Computed properties of Sb2AsBi (I-42d)

Sb2AsBi was modelled from In2AsBi (I-42d) by replacing In by Sb.

Method
The geometry is from r2SCAN (VASP, 450 eV cutoff) under symmetry constraints. Values from PBEsol (GPAW) and the machine-learned potential SevenNet-0 follow a separate relaxation.

Computing times, on virtual CPUs of a shared AMD EPYC server
Method | k-points | One run
r2SCAN (VASP) | 8×8×8 | not given
r2SCAN (GPAW) | 8×8×8 | 7.9 min on 8 CPUs
PBEsol (GPAW) | 8×8×8 | 2.8 min on 8 CPUs
r2SCAN+rVV10 (VASP) | 8×8×8 | not given
SevenNet-0 | n/a | under 1 s on 1 CPU
One run is the wall time to compute the 8-atom cell from scratch, at fixed geometry with those k-points, plus any analysis of its bands, orbitals and charges, which differs between methods.

The cell's proportions changed by 165% as it relaxed. A machine-learned potential finds that this structure, once disturbed, distorts and gains at least 84 meV per atom. The density of states is a broadened average over interpolated bands, and can be 20% or more from the value at the Fermi level itself.

Properties
Property | r2SCAN | PBEsol | SevenNet-0
Formation energy (eV/atom) | 0.196 | 0.115 | 0.082
Volume per atom (Å³) | 27.74 | 26.80 | 27.76
Density of states at E_F (states/eV per atom) | 0.58 | 0.58 | n/a

It has no band gap in r2SCAN, and the states at the Fermi level are mainly Sb p, Bi p and As p. With 11×11×11 k-points in place of 8×8×8, r2SCAN gives a density of states at E_F of 0.50 states/eV per atom.

Stability
At 0 K, SevenNet-0 finds it unstable, with imaginary vibration at the zone centre (down to 51i cm⁻¹). In r2SCAN it is unstable against its elements.

Structure
The crystal is tetragonal (I-42d). Its primitive cell in fractional coordinates:
a, b, c = 6.722, 6.722, 6.722 Å; α, β, γ = 102.62°, 102.62°, 124.27°
As 0.25 0.75 0.5
As 0.5 0.5 0
Sb 0.6035 0.625 0.4785
Sb 0.375 0.8535 0.9785
Sb 0.1465 0.125 0.5215
Sb 0.875 0.3965 0.0215
Bi 0.75 0.25 0.5
Bi 0 0 0